Relaxed structures: Ba2Sr2Cu

One point defect at a time was put into Ba2Sr2Cu: Cu vacancy; Ba vacancy (12-fold site); Cu interstitial. The perfect cell has 30 atoms. Its lattice was held, and the atoms relaxed.

Ba2Sr2Cu (P4/mmm), relaxed in r2SCAN+rVV10 (our DFT code):
{"group": "P4/mmm", "cell": {"a": 6.228, "c": 6.353}, "sites": [["Ba", "1a", 0, 0, 0], ["Ba", "1c", 0.5, 0.5, 0], ["Cu", "1b", 0, 0, 0.5], ["Sr", "2e", 0, 0.5, 0.5]]}

Ba2Sr2Cu (P4/mmm), relaxed in AM05 (SIESTA):
{"group": "P4/mmm", "cell": {"a": 6.003, "c": 6.181}, "sites": [["Ba", "1a", 0, 0, 0], ["Ba", "1c", 0.5, 0.5, 0], ["Cu", "1b", 0, 0, 0.5], ["Sr", "2e", 0, 0.5, 0.5]]}

A neutral Cu vacancy in Ba2Sr2Cu (P4/mmm), 30-atom cell, relaxed in r2SCAN (our DFT code):
{"group": "C2/m", "cell": {"a": 17.928, "b": 12.546, "c": 14.26, "beta": 109.49}, "sites": [["Ba", "4e", 0.25, 0.25, 0], ["Ba", "4i", 0.0836, 0, 0.8338], ["Ba", "4i", 0.0864, 0.5, 0.8292], ["Ba", "4i", 0.2496, 0, 0.5003], ["Ba", "8j", 0.0827, 0.251, 0.3317], ["Cu", "2a", 0, 0, 0], ["Cu", "4i", 0.1662, 0, 0.6666], ["Cu", "4i", 0.1674, 0.5, 0.6648], ["Sr", "2c", 0, 0, 0.5], ["Sr", "2d", 0, 0.5, 0.5], ["Sr", "4g", 0, 0.2474, 0], ["Sr", "4i", 0.1662, 0, 0.1671], ["Sr", "4i", 0.1684, 0.5, 0.1685], ["Sr", "8j", 0.1671, 0.2497, 0.6664]]}

A neutral Cu vacancy in Ba2Sr2Cu (P4/mmm), 30-atom cell, relaxed in PBEsol (our DFT code):
{"group": "C2/m", "cell": {"a": 17.493, "b": 12.254, "c": 13.906, "beta": 109.39}, "sites": [["Ba", "4e", 0.25, 0.25, 0], ["Ba", "4i", 0.0837, 0, 0.8339], ["Ba", "4i", 0.0857, 0.5, 0.8306], ["Ba", "4i", 0.2497, 0, 0.5003], ["Ba", "8j", 0.0829, 0.2512, 0.3317], ["Cu", "2a", 0, 0, 0], ["Cu", "4i", 0.1664, 0, 0.6668], ["Cu", "4i", 0.1669, 0.5, 0.6657], ["Sr", "2c", 0, 0, 0.5], ["Sr", "2d", 0, 0.5, 0.5], ["Sr", "4g", 0, 0.2477, 0], ["Sr", "4i", 0.1665, 0, 0.167], ["Sr", "4i", 0.1683, 0.5, 0.1684], ["Sr", "8j", 0.167, 0.2498, 0.6669]]}

A neutral Cu vacancy in Ba2Sr2Cu (P4/mmm), 30-atom cell, relaxed in r2SCAN+rVV10 (our DFT code):
{"group": "C2/m", "cell": {"a": 17.793, "b": 12.456, "c": 14.15, "beta": 109.46}, "sites": [["Ba", "4e", 0.25, 0.25, 0], ["Ba", "4i", 0.0838, 0, 0.8339], ["Ba", "4i", 0.0862, 0.5, 0.8295], ["Ba", "4i", 0.2498, 0, 0.5005], ["Ba", "8j", 0.0827, 0.2506, 0.332], ["Cu", "2a", 0, 0, 0], ["Cu", "4i", 0.1664, 0, 0.6668], ["Cu", "4i", 0.1674, 0.5, 0.6649], ["Sr", "2c", 0, 0, 0.5], ["Sr", "2d", 0, 0.5, 0.5], ["Sr", "4g", 0, 0.248, 0], ["Sr", "4i", 0.1661, 0, 0.1671], ["Sr", "4i", 0.1678, 0.5, 0.168], ["Sr", "8j", 0.1673, 0.2497, 0.6666]]}

A neutral Cu vacancy in Ba2Sr2Cu (P4/mmm), 30-atom cell, relaxed in AM05 (SIESTA):
{"group": "C2/m", "cell": {"a": 17.232, "b": 12.005, "c": 13.743, "beta": 109.94}, "sites": [["Ba", "4e", 0.25, 0.25, 0], ["Ba", "4i", 0.0805, 0, 0.829], ["Ba", "4i", 0.0952, 0.5, 0.8441], ["Ba", "4i", 0.2366, 0, 0.485], ["Ba", "8j", 0.0729, 0.2761, 0.3319], ["Cu", "2a", 0, 0, 0], ["Cu", "4i", 0.1647, 0.5, 0.6684], ["Cu", "4i", 0.1693, 0, 0.6677], ["Sr", "2c", 0, 0, 0.5], ["Sr", "2d", 0, 0.5, 0.5], ["Sr", "4g", 0, 0.2523, 0], ["Sr", "4i", 0.1634, 0, 0.169], ["Sr", "4i", 0.1642, 0.5, 0.164], ["Sr", "8j", 0.1756, 0.2501, 0.6678]]}

A neutral Ba vacancy (12-fold site) in Ba2Sr2Cu (P4/mmm), 30-atom cell, relaxed in r2SCAN (our DFT code):
{"group": "C2/m", "cell": {"a": 17.928, "b": 12.546, "c": 14.26, "beta": 109.49}, "sites": [["Ba", "2a", 0, 0, 0], ["Ba", "4h", 0, 0.2544, 0.5], ["Ba", "4i", 0.1635, 0, 0.6579], ["Ba", "4i", 0.1772, 0.5, 0.6682], ["Ba", "8j", 0.1597, 0.2629, 0.1603], ["Cu", "4e", 0.25, 0.25, 0], ["Cu", "8j", 0.082, 0.2505, 0.3317], ["Sr", "4f", 0.25, 0.25, 0.5], ["Sr", "4i", 0.0786, 0, 0.327], ["Sr", "4i", 0.0798, 0.5, 0.3348], ["Sr", "4i", 0.2442, 0, 0.0003], ["Sr", "8j", 0.087, 0.2533, 0.8304]]}

A neutral Ba vacancy (12-fold site) in Ba2Sr2Cu (P4/mmm), 30-atom cell, relaxed in PBEsol (our DFT code):
{"group": "C2/m", "cell": {"a": 17.493, "b": 12.254, "c": 13.906, "beta": 109.39}, "sites": [["Ba", "2a", 0, 0, 0], ["Ba", "4h", 0, 0.2539, 0.5], ["Ba", "4i", 0.1635, 0, 0.6593], ["Ba", "4i", 0.1758, 0.5, 0.6678], ["Ba", "8j", 0.1598, 0.2626, 0.1602], ["Cu", "4e", 0.25, 0.25, 0], ["Cu", "8j", 0.0825, 0.2503, 0.3321], ["Sr", "4f", 0.25, 0.25, 0.5], ["Sr", "4i", 0.0795, 0, 0.3279], ["Sr", "4i", 0.0803, 0.5, 0.3351], ["Sr", "4i", 0.2446, 0, 0.0007], ["Sr", "8j", 0.0864, 0.2529, 0.8305]]}

A neutral Ba vacancy (12-fold site) in Ba2Sr2Cu (P4/mmm), 30-atom cell, relaxed in r2SCAN+rVV10 (our DFT code):
{"group": "C2/m", "cell": {"a": 17.793, "b": 12.456, "c": 14.15, "beta": 109.46}, "sites": [["Ba", "2a", 0, 0, 0], ["Ba", "4h", 0, 0.2544, 0.5], ["Ba", "4i", 0.1634, 0, 0.6577], ["Ba", "4i", 0.1781, 0.5, 0.6685], ["Ba", "8j", 0.1589, 0.2641, 0.1597], ["Cu", "4e", 0.25, 0.25, 0], ["Cu", "8j", 0.0821, 0.2502, 0.3319], ["Sr", "4f", 0.25, 0.25, 0.5], ["Sr", "4i", 0.0781, 0, 0.3266], ["Sr", "4i", 0.0795, 0.5, 0.3348], ["Sr", "4i", 0.2439, 0, 0.0002], ["Sr", "8j", 0.087, 0.2543, 0.8304]]}

A neutral Cu interstitial in Ba2Sr2Cu (P4/mmm), 30-atom cell, relaxed in r2SCAN (our DFT code):
{"group": "C2/m", "cell": {"a": 17.928, "b": 12.546, "c": 14.26, "beta": 109.49}, "sites": [["Ba", "4e", 0.25, 0.25, 0], ["Ba", "4i", 0.0805, 0.5, 0.8371], ["Ba", "4i", 0.0831, 0, 0.8335], ["Ba", "4i", 0.25, 0.5, 0.4978], ["Ba", "8j", 0.0843, 0.2491, 0.3335], ["Cu", "2b", 0, 0.5, 0], ["Cu", "4h", 0, 0.2502, 0.5], ["Cu", "8j", 0.1686, 0.2479, 0.168], ["Sr", "2c", 0, 0, 0.5], ["Sr", "2d", 0, 0.5, 0.5], ["Sr", "4g", 0, 0.2517, 0], ["Sr", "4i", 0.1659, 0.5, 0.1649], ["Sr", "4i", 0.1686, 0, 0.1678], ["Sr", "8j", 0.1655, 0.2518, 0.6668]]}

A neutral Cu interstitial in Ba2Sr2Cu (P4/mmm), 30-atom cell, relaxed in PBEsol (our DFT code):
{"group": "C2/m", "cell": {"a": 17.493, "b": 12.254, "c": 13.906, "beta": 109.39}, "sites": [["Ba", "4e", 0.25, 0.25, 0], ["Ba", "4i", 0.0814, 0.5, 0.8361], ["Ba", "4i", 0.0833, 0, 0.8331], ["Ba", "4i", 0.25, 0.5, 0.4984], ["Ba", "8j", 0.0839, 0.2494, 0.3334], ["Cu", "2b", 0, 0.5, 0], ["Cu", "4h", 0, 0.2502, 0.5], ["Cu", "8j", 0.1683, 0.2482, 0.1678], ["Sr", "2c", 0, 0, 0.5], ["Sr", "2d", 0, 0.5, 0.5], ["Sr", "4g", 0, 0.2507, 0], ["Sr", "4i", 0.1664, 0.5, 0.1658], ["Sr", "4i", 0.1682, 0, 0.168], ["Sr", "8j", 0.1658, 0.2514, 0.6665]]}

A neutral Cu interstitial in Ba2Sr2Cu (P4/mmm), 30-atom cell, relaxed in r2SCAN+rVV10 (our DFT code):
{"group": "C2/m", "cell": {"a": 17.793, "b": 12.456, "c": 14.15, "beta": 109.46}, "sites": [["Ba", "4e", 0.25, 0.25, 0], ["Ba", "4i", 0.0808, 0.5, 0.8368], ["Ba", "4i", 0.0832, 0, 0.8334], ["Ba", "4i", 0.2499, 0, 0.5019], ["Ba", "8j", 0.0841, 0.2495, 0.3333], ["Cu", "2b", 0, 0.5, 0], ["Cu", "4h", 0, 0.2502, 0.5], ["Cu", "8j", 0.1685, 0.2481, 0.1678], ["Sr", "2c", 0, 0, 0.5], ["Sr", "2d", 0, 0.5, 0.5], ["Sr", "4g", 0, 0.2511, 0], ["Sr", "4i", 0.1662, 0.5, 0.1654], ["Sr", "4i", 0.1685, 0, 0.1677], ["Sr", "8j", 0.1656, 0.2517, 0.6667]]}
